Relaxed structures: CdMgBr2I2

In CdMgBr2I2, one I atom in 8 (next to 2 Cd) was replaced by S, Se or Te. All runs used one cell of 24 atoms, in which the atoms and the lattice relaxed.

S substituting for I (next to 2 Cd) in CdMgBr2I2 (Pmm2), 1 in 8, spin-polarized, relaxed in PBE+D3(BJ) (VASP):
{"group": "Fmm2", "cell": {"a": 8.339, "b": 16.749, "c": 24.037}, "sites": [["Br", "16e", 0.2433, 0.1256, 0.6821], ["Br", "16e", 0.2479, 0.1238, 0.9348], ["Cd", "8c", 0, 0.1128, 0.7536], ["Cd", "8c", 0, 0.1299, 0.2454], ["I", "4a", 0, 0, 0.0686], ["I", "4a", 0, 0, 0.3208], ["I", "4a", 0, 0, 0.5672], ["I", "8c", 0, 0.2478, 0.8239], ["I", "8c", 0, 0.2499, 0.066], ["Mg", "8b", 0.25, 0.25, 0.4933], ["Mg", "8d", 0.2484, 0, 0.9954], ["S", "4a", 0, 0, 0.8204]]}

Se substituting for I (next to 2 Cd) in CdMgBr2I2 (Pmm2), 1 in 8, spin-polarized, relaxed in PBE+D3(BJ) (VASP):
{"group": "Fmm2", "cell": {"a": 8.361, "b": 16.829, "c": 23.993}, "sites": [["Br", "16e", 0.2438, 0.1254, 0.6816], ["Br", "16e", 0.2486, 0.1236, 0.935], ["Cd", "8c", 0, 0.1156, 0.7529], ["Cd", "8c", 0, 0.1297, 0.2451], ["I", "4a", 0, 0, 0.0685], ["I", "4a", 0, 0, 0.3205], ["I", "4a", 0, 0, 0.5673], ["I", "8c", 0, 0.2492, 0.8238], ["I", "8c", 0, 0.2498, 0.0656], ["Mg", "8b", 0.25, 0.25, 0.4931], ["Mg", "8d", 0.2487, 0, 0.9956], ["Se", "4a", 0, 0, 0.825]]}

Te substituting for I (next to 2 Cd) in CdMgBr2I2 (Pmm2), 1 in 8, spin-polarized, relaxed in PBE+D3(BJ) (VASP):
{"group": "Fmm2", "cell": {"a": 8.374, "b": 16.948, "c": 24.066}, "sites": [["Br", "16e", 0.2441, 0.1261, 0.6806], ["Br", "16e", 0.2487, 0.124, 0.4361], ["Cd", "8c", 0, 0.1188, 0.7518], ["Cd", "8c", 0, 0.1285, 0.2438], ["I", "4a", 0, 0, 0.0678], ["I", "4a", 0, 0, 0.3194], ["I", "4a", 0, 0, 0.5675], ["I", "8c", 0, 0.248, 0.3228], ["I", "8c", 0, 0.2493, 0.0658], ["Mg", "8b", 0.25, 0.25, 0.4939], ["Mg", "8d", 0.2497, 0, 0.9958], ["Te", "4a", 0, 0, 0.8304]]}
